Relaxed structures: HfNbNiSi2

Films of HfNbNiSi2 with (010) faces were cut to different thicknesses. Each has the bulk's composition, and bare surfaces. Indices refer to the conventional cell of the ordered crystal (C2/m). The in-plane lattice was held at the bulk's, and all atoms relaxed.

HfNbNiSi2 (C2/m), relaxed in r2SCAN+rVV10:
{"group": "C2/m", "cell": {"a": 9.473, "b": 3.81, "c": 9.259, "beta": 118.38}, "sites": [["Hf", "4i", 0.0078, 0, 0.1795], ["Nb", "4i", 0.189, 0, 0.6008], ["Ni", "4i", 0.2142, 0.5, 0.8485], ["Si", "4i", 0.0246, 0.5, 0.3871], ["Si", "4i", 0.1494, 0.5, 0.0664]]}

The (010) surface of HfNbNiSi2 (C2/m), 3.8 Å film, relaxed in r2SCAN:
20
Lattice="9.2795 -0.0063 0 -4.5058 8.354 0 0 0 14.9027" pbc="T T F"
Si 3.396 0.212 6.23
Si 1.378 8.136 6.23
Si -0.032 1.517 6.309
Si 4.806 6.831 6.309
Ni 6.96 1.876 6.39
Ni -2.186 6.471 6.39
Hf -0.73 4.173 6.85
Hf 5.504 4.175 6.85
Nb 2.223 2.669 6.973
Nb 2.551 5.678 6.973
Nb 4.804 1.501 7.93
Nb -0.03 6.846 7.93
Hf 7.757 -0.002 8.052
Hf -2.983 8.35 8.052
Ni 0.067 2.294 8.513
Ni 4.707 6.053 8.513
Si 7.058 2.654 8.594
Si -2.285 5.694 8.594
Si 3.631 3.959 8.673
Si 1.143 4.389 8.673

The (010) surface of HfNbNiSi2 (C2/m), 3.8 Å film, relaxed in PBEsol:
20
Lattice="9.2324 -0.0029 0 -4.4799 8.32 0 0 0 14.9027" pbc="T T F"
Si 3.335 0.232 6.237
Si 1.418 8.085 6.237
Si -0.023 1.465 6.341
Si 4.776 6.852 6.341
Ni 6.931 1.869 6.383
Ni -2.178 6.448 6.383
Hf -0.713 4.155 6.781
Hf 5.465 4.162 6.781
Nb 2.208 2.66 7.008
Nb 2.545 5.657 7.008
Nb 4.785 1.497 7.895
Nb -0.032 6.82 7.895
Hf 7.705 0.002 8.122
Hf -2.953 8.315 8.122
Ni 0.062 2.288 8.52
Ni 4.691 6.029 8.52
Si 7.016 2.692 8.562
Si -2.263 5.625 8.562
Si 3.658 3.925 8.665
Si 1.095 4.392 8.665

The (010) surface of HfNbNiSi2 (C2/m), 3.8 Å film, relaxed in r2SCAN+rVV10:
20
Lattice="9.2595 -0.0061 0 -4.4959 8.3371 0 0 0 14.9027" pbc="T T F"
Si 3.383 0.213 6.226
Si 1.381 8.118 6.226
Si -0.03 1.501 6.309
Si 4.794 6.83 6.309
Ni 6.945 1.876 6.394
Ni -2.181 6.455 6.394
Hf -0.724 4.162 6.836
Hf 5.487 4.169 6.836
Nb 2.22 2.665 6.974
Nb 2.544 5.666 6.974
Nb 4.792 1.497 7.929
Nb -0.028 6.834 7.929
Hf 7.735 0 8.067
Hf -2.972 8.331 8.067
Ni 0.067 2.287 8.508
Ni 4.697 6.045 8.508
Si 7.042 2.662 8.594
Si -2.278 5.67 8.594
Si 3.629 3.95 8.677
Si 1.135 4.381 8.677

The (010) surface of HfNbNiSi2 (C2/m), 5.7 Å film, relaxed in r2SCAN:
30
Lattice="9.2795 -0.0063 0 -4.5058 8.354 0 0 0 16.8054" pbc="T T F"
Si -0.021 1.267 6.265
Si 4.795 7.081 6.265
Si 3.462 0.132 6.477
Ni 7.004 1.866 6.528
Hf -0.659 4.071 6.504
Hf 5.433 4.276 6.504
Ni -2.23 6.481 6.528
Si 1.312 8.216 6.477
Nb 2.269 2.568 6.804
Nb 2.505 5.78 6.804
Hf 1.611 0.049 8.403
Nb 4.66 1.582 8.403
Ni -0.051 2.293 8.403
Si 6.954 2.939 8.403
Si 3.602 4.038 8.403
Si 1.171 4.31 8.403
Si -2.18 5.408 8.403
Ni 4.825 6.055 8.403
Nb 0.114 6.766 8.403
Hf 3.163 8.299 8.403
Nb 2.269 2.568 10.002
Nb 2.505 5.78 10.002
Si 3.462 0.132 10.329
Ni 7.004 1.866 10.277
Hf -0.659 4.071 10.301
Hf 5.433 4.276 10.301
Ni -2.23 6.481 10.277
Si 1.312 8.216 10.329
Si -0.021 1.267 10.54
Si 4.795 7.081 10.54

The (010) surface of HfNbNiSi2 (C2/m), 5.7 Å film, relaxed in PBEsol:
30
Lattice="9.2324 -0.0029 0 -4.4799 8.32 0 0 0 16.8054" pbc="T T F"
Si -0.014 1.27 6.277
Si 4.767 7.047 6.277
Si 3.433 0.151 6.478
Ni 6.961 1.859 6.521
Hf -0.656 4.076 6.505
Hf 5.409 4.241 6.505
Ni -2.209 6.458 6.521
Si 1.319 8.166 6.478
Nb 2.259 2.561 6.818
Nb 2.493 5.756 6.818
Hf 1.602 0.041 8.403
Nb 4.642 1.57 8.403
Ni -0.032 2.286 8.403
Si 6.928 2.928 8.403
Si 3.599 4.013 8.403
Si 1.154 4.304 8.403
Si -2.176 5.389 8.403
Ni 4.784 6.031 8.403
Nb 0.11 6.747 8.403
Hf 3.15 8.276 8.403
Nb 2.259 2.561 9.988
Nb 2.493 5.756 9.988
Si 3.433 0.151 10.327
Ni 6.961 1.859 10.284
Hf -0.656 4.076 10.3
Hf 5.409 4.241 10.3
Ni -2.209 6.458 10.284
Si 1.319 8.166 10.327
Si -0.014 1.27 10.529
Si 4.767 7.047 10.529

The (010) surface of HfNbNiSi2 (C2/m), 5.7 Å film, relaxed in r2SCAN+rVV10:
30
Lattice="9.2595 -0.0061 0 -4.4959 8.3371 0 0 0 16.8054" pbc="T T F"
Si -0.021 1.266 6.267
Si 4.785 7.065 6.267
Si 3.45 0.133 6.472
Ni 6.987 1.866 6.529
Hf -0.656 4.072 6.502
Hf 5.419 4.259 6.502
Ni -2.223 6.465 6.529
Si 1.313 8.198 6.472
Nb 2.266 2.566 6.802
Nb 2.498 5.765 6.802
Hf 1.607 0.045 8.403
Nb 4.651 1.576 8.403
Ni -0.046 2.287 8.403
Si 6.943 2.935 8.403
Si 3.597 4.029 8.403
Si 1.166 4.302 8.403
Si -2.18 5.396 8.403
Ni 4.809 6.044 8.403
Nb 0.113 6.755 8.403
Hf 3.157 8.286 8.403
Nb 2.266 2.566 10.004
Nb 2.498 5.765 10.004
Si 3.45 0.133 10.333
Ni 6.987 1.866 10.276
Hf -0.656 4.072 10.304
Hf 5.419 4.259 10.304
Ni -2.223 6.465 10.276
Si 1.313 8.198 10.333
Si -0.021 1.266 10.538
Si 4.785 7.065 10.538

The (010) surface of HfNbNiSi2 (C2/m), 7.6 Å film, relaxed in r2SCAN:
40
Lattice="9.2795 -0.0063 0 -4.5058 8.354 0 0 0 18.7081" pbc="T T F"
Si -0.042 1.382 6.314
Si 4.816 6.966 6.314
Si 3.471 0.176 6.436
Si 1.303 8.172 6.436
Ni 6.97 1.873 6.472
Ni -2.197 6.475 6.472
Hf -0.629 4.159 6.561
Hf 5.402 4.189 6.561
Nb 2.256 2.621 6.867
Nb 2.518 5.727 6.867
Hf 1.586 0.042 8.267
Hf 3.188 8.306 8.267
Nb 4.717 1.595 8.377
Ni 0.03 2.362 8.446
Si 7.03 2.954 8.382
Si -2.256 5.393 8.382
Ni 4.744 5.986 8.446
Nb 0.057 6.753 8.377
Si 3.583 4.011 8.537
Si 1.191 4.336 8.537
Si 3.444 0.159 10.171
Si 1.33 8.188 10.171
Si -0.003 1.216 10.326
Ni 6.997 1.809 10.262
Nb 2.31 2.576 10.331
Nb 2.464 5.772 10.331
Ni -2.223 6.539 10.262
Si 4.777 7.131 10.326
Hf 5.441 4.129 10.441
Hf -0.667 4.219 10.441
Nb 4.771 1.55 11.841
Nb 0.003 6.798 11.841
Hf 7.655 0.012 12.147
Hf -2.881 8.336 12.147
Ni 0.056 2.298 12.236
Ni 4.718 6.05 12.236
Si 3.555 3.995 12.273
Si 1.218 4.353 12.273
Si 7.069 2.789 12.394
Si -2.295 5.559 12.394

The (010) surface of HfNbNiSi2 (C2/m), 7.6 Å film, relaxed in PBEsol:
40
Lattice="9.2324 -0.0029 0 -4.4799 8.32 0 0 0 18.7081" pbc="T T F"
Si -0.043 1.382 6.324
Si 4.796 6.935 6.324
Si 3.446 0.198 6.444
Si 1.306 8.12 6.444
Ni 6.921 1.856 6.469
Ni -2.169 6.461 6.469
Hf -0.614 4.164 6.572
Hf 5.366 4.153 6.572
Nb 2.242 2.618 6.892
Nb 2.51 5.7 6.892
Hf 1.572 0.044 8.271
Hf 3.18 8.273 8.271
Nb 4.704 1.589 8.377
Ni 0.035 2.355 8.45
Si 6.999 2.942 8.378
Si -2.247 5.375 8.378
Ni 4.717 5.962 8.45
Nb 0.049 6.729 8.377
Si 3.573 3.986 8.554
Si 1.18 4.331 8.554
Si 3.42 0.171 10.154
Si 1.333 8.146 10.154
Si -0.007 1.215 10.33
Ni 6.957 1.802 10.258
Nb 2.289 2.569 10.331
Nb 2.464 5.749 10.331
Ni -2.205 6.515 10.258
Si 4.759 7.102 10.33
Hf 5.42 4.113 10.437
Hf -0.668 4.204 10.437
Nb 4.75 1.54 11.816
Nb 0.002 6.778 11.816
Hf 1.626 0.004 12.136
Hf 3.126 8.313 12.136
Ni 0.071 2.301 12.24
Ni 4.682 6.016 12.24
Si 3.546 3.959 12.264
Si 1.206 4.358 12.264
Si 7.036 2.775 12.384
Si -2.283 5.542 12.384

The (010) surface of HfNbNiSi2 (C2/m), 7.6 Å film, relaxed in r2SCAN+rVV10:
40
Lattice="9.2595 -0.0061 0 -4.4959 8.3371 0 0 0 18.7081" pbc="T T F"
Si -0.04 1.37 6.311
Si 4.804 6.961 6.311
Si 3.462 0.178 6.434
Si 1.302 8.153 6.434
Ni 6.955 1.87 6.478
Ni -2.192 6.461 6.478
Hf -0.626 4.15 6.56
Hf 5.389 4.181 6.56
Nb 2.253 2.615 6.867
Nb 2.51 5.716 6.867
Hf 1.584 0.039 8.273
Hf 3.18 8.292 8.273
Nb 4.706 1.59 8.382
Ni 0.028 2.353 8.442
Si 7.013 2.949 8.385
Si -2.249 5.382 8.385
Ni 4.735 5.978 8.442
Nb 0.058 6.741 8.382
Si 3.576 4.005 8.537
Si 1.187 4.326 8.537
Si 3.435 0.158 10.171
Si 1.328 8.173 10.171
Si -0.001 1.213 10.323
Ni 6.983 1.809 10.266
Nb 2.306 2.572 10.326
Nb 2.458 5.759 10.326
Ni -2.22 6.522 10.266
Si 4.765 7.118 10.323
Hf 5.428 4.123 10.435
Hf -0.664 4.208 10.435
Nb 4.758 1.547 11.841
Nb 0.005 6.784 11.841
Hf 7.637 0.012 12.148
Hf -2.874 8.319 12.148
Ni 0.056 2.293 12.23
Ni 4.707 6.038 12.23
Si 3.55 3.985 12.274
Si 1.214 4.346 12.274
Si 7.052 2.792 12.397
Si -2.288 5.539 12.397
